Relaxed structures: HfC

Films of HfC with (110) faces were cut to different thicknesses. Each has the bulk's composition, and bare surfaces. The in-plane lattice was held at the bulk's, and all atoms relaxed.

The (110) surface of HfC (F-43m), 3.5 Å film, relaxed in PBEsol (VASP):
4
Lattice="4.9943 0 0 0 3.5315 0 0 0 14.766" pbc="T T F"
Hf 1.299 0 6.588
C 2.447 1.766 6.632
C 4.944 0 8.134
Hf 3.796 1.766 8.178

The (110) surface of HfC (F-43m), 5.3 Å film, relaxed in PBEsol (VASP):
6
Lattice="4.9943 0 0 0 3.5315 0 0 0 16.5319" pbc="T T F"
Hf 1.306 0 6.584
C 2.436 1.766 6.562
C 0.047 0 8.266
Hf 3.706 1.766 8.266
Hf 1.306 0 9.948
C 2.436 1.766 9.97

The (110) surface of HfC (F-43m), 7.1 Å film, relaxed in PBEsol (VASP):
8
Lattice="4.9943 0 0 0 3.5315 0 0 0 18.2979" pbc="T T F"
Hf 1.277 0 6.561
C 2.413 1.766 6.625
C 0.042 0 8.236
Hf 3.759 1.766 8.255
Hf 1.262 0 10.043
C 2.539 1.766 10.062
C 4.91 0 11.673
Hf 3.774 1.766 11.737

The (110) surface of HfC (F-43m), 8.8 Å film, relaxed in PBEsol (VASP):
10
Lattice="4.9943 0 0 0 3.5315 0 0 0 20.0639" pbc="T T F"
Hf 1.259 0 6.56
C 2.389 1.766 6.625
Hf 3.757 1.766 8.248
C 0.046 0 8.256
Hf 1.291 0 10.032
C 2.535 1.766 10.032
C 0.046 0 11.808
Hf 3.757 1.766 11.815
C 2.389 1.766 13.439
Hf 1.259 0 13.504
